Relaxed structures: ScZrGe

Films of ScZrGe with (001) faces were cut to different thicknesses. Each has the bulk's composition, and bare surfaces. Indices refer to the conventional cell of the ordered crystal (P4/nmm). The in-plane lattice was held at the bulk's, and all atoms relaxed.

ScZrGe (P4/nmm), relaxed in r2SCAN (our DFT code):
{"group": "P4/nmm", "origin": 2, "cell": {"a": 4.071, "c": 7.552}, "sites": [["Ge", "2c", 0.25, 0.25, 0.2783], ["Sc", "2c", 0.25, 0.25, 0.6509], ["Zr", "2a", 0.25, 0.75, 0]]}

ScZrGe (P4/nmm), relaxed in PBEsol (our DFT code):
{"group": "P4/nmm", "origin": 2, "cell": {"a": 4.013, "c": 7.509}, "sites": [["Ge", "2c", 0.25, 0.25, 0.2781], ["Sc", "2c", 0.25, 0.25, 0.6493], ["Zr", "2a", 0.25, 0.75, 0]]}

ScZrGe (P4/nmm), relaxed in GAM (VASP):
{"group": "P4/nmm", "origin": 2, "cell": {"a": 4.082, "c": 7.589}, "sites": [["Ge", "2c", 0.25, 0.25, 0.2774], ["Sc", "2c", 0.25, 0.25, 0.6531], ["Zr", "2a", 0.25, 0.75, 0]]}

The (001) surface of ScZrGe (P4/nmm), 7.5 Å film, relaxed in r2SCAN (our DFT code):
6
Lattice="4.0708 0 0 0 4.0708 0 0 0 18.2638" pbc="T T F"
Sc 0 2.035 6.593
Ge 2.035 0 6.994
Zr 0 0 9.132
Zr 2.035 2.035 9.132
Ge 0 2.035 11.27
Sc 2.035 0 11.671

The (001) surface of ScZrGe (P4/nmm), 7.5 Å film, relaxed in PBEsol (our DFT code):
6
Lattice="4.0133 0 0 0 4.0133 0 0 0 18.2638" pbc="T T F"
Sc 0 2.007 6.605
Ge 2.007 0 7.011
Zr 0 0 9.132
Zr 2.007 2.007 9.132
Ge 0 2.007 11.253
Sc 2.007 0 11.659

The (001) surface of ScZrGe (P4/nmm), 7.5 Å film, relaxed in GAM (VASP):
6
Lattice="4.0817 0 0 0 4.0817 0 0 0 18.2638" pbc="T T F"
Sc 0 2.041 6.658
Ge 2.041 0 6.948
Zr 0 0 9.132
Zr 2.041 2.041 9.132
Ge 0 2.041 11.316
Sc 2.041 0 11.606

The (001) surface of ScZrGe (P4/nmm), 15.0 Å film, relaxed in r2SCAN (our DFT code):
12
Lattice="4.0708 0 0 0 4.0708 0 0 0 25.7717" pbc="T T F"
Sc 0 2.035 6.575
Ge 2.035 0 6.974
Zr 0 0 9.105
Zr 2.035 2.035 9.105
Ge 0 2.035 11.211
Sc 2.035 0 11.749
Sc 0 2.035 14.023
Ge 2.035 0 14.561
Zr 0 0 16.667
Zr 2.035 2.035 16.667
Ge 0 2.035 18.797
Sc 2.035 0 19.197

The (001) surface of ScZrGe (P4/nmm), 15.0 Å film, relaxed in PBEsol (our DFT code):
12
Lattice="4.0133 0 0 0 4.0133 0 0 0 25.7717" pbc="T T F"
Sc 0 2.007 6.617
Ge 2.007 0 7.012
Zr 0 0 9.129
Zr 2.007 2.007 9.129
Ge 0 2.007 11.218
Sc 2.007 0 11.77
Sc 0 2.007 14.001
Ge 2.007 0 14.554
Zr 0 0 16.643
Zr 2.007 2.007 16.643
Ge 0 2.007 18.76
Sc 2.007 0 19.155

The (001) surface of ScZrGe (P4/nmm), 15.0 Å film, relaxed in GAM (VASP):
12
Lattice="4.0817 0 0 0 4.0817 0 0 0 25.7717" pbc="T T F"
Sc 0 2.041 6.616
Ge 2.041 0 6.902
Zr 0 0 9.079
Zr 2.041 2.041 9.079
Ge 0 2.041 11.192
Sc 2.041 0 11.729
Sc 0 2.041 14.042
Ge 2.041 0 14.58
Zr 0 0 16.693
Zr 2.041 2.041 16.693
Ge 0 2.041 18.87
Sc 2.041 0 19.156

The (001) surface of ScZrGe (P4/nmm), 22.5 Å film, relaxed in r2SCAN (our DFT code):
18
Lattice="4.0708 0 0 0 4.0708 0 0 0 33.2795" pbc="T T F"
Sc 0 2.035 6.554
Ge 2.035 0 6.953
Zr 0 0 9.084
Zr 2.035 2.035 9.084
Ge 0 2.035 11.189
Sc 2.035 0 11.73
Sc 0 2.035 14.008
Ge 2.035 0 14.538
Zr 0 0 16.64
Zr 2.035 2.035 16.64
Ge 0 2.035 18.742
Sc 2.035 0 19.272
Sc 0 2.035 21.549
Ge 2.035 0 22.091
Zr 0 0 24.196
Zr 2.035 2.035 24.196
Ge 0 2.035 26.326
Sc 2.035 0 26.726

The (001) surface of ScZrGe (P4/nmm), 22.5 Å film, relaxed in PBEsol (our DFT code):
18
Lattice="4.0133 0 0 0 4.0133 0 0 0 33.2795" pbc="T T F"
Sc 0 2.007 6.617
Ge 2.007 0 7.013
Zr 0 0 9.13
Zr 2.007 2.007 9.13
Ge 0 2.007 11.218
Sc 2.007 0 11.774
Sc 0 2.007 14.013
Ge 2.007 0 14.552
Zr 0 0 16.64
Zr 2.007 2.007 16.64
Ge 0 2.007 18.727
Sc 2.007 0 19.266
Sc 0 2.007 21.506
Ge 2.007 0 22.061
Zr 0 0 24.15
Zr 2.007 2.007 24.15
Ge 0 2.007 26.267
Sc 2.007 0 26.662

The (001) surface of ScZrGe (P4/nmm), 22.5 Å film, relaxed in GAM (VASP):
18
Lattice="4.0817 0 0 0 4.0817 0 0 0 33.2795" pbc="T T F"
Sc 0 2.041 6.568
Ge 2.041 0 6.856
Zr 0 0 9.032
Zr 2.041 2.041 9.032
Ge 0 2.041 11.148
Sc 2.041 0 11.68
Sc 0 2.041 14.005
Ge 2.041 0 14.532
Zr 0 0 16.64
Zr 2.041 2.041 16.64
Ge 0 2.041 18.747
Sc 2.041 0 19.275
Sc 0 2.041 21.6
Ge 2.041 0 22.132
Zr 0 0 24.248
Zr 2.041 2.041 24.248
Ge 0 2.041 26.424
Sc 2.041 0 26.711
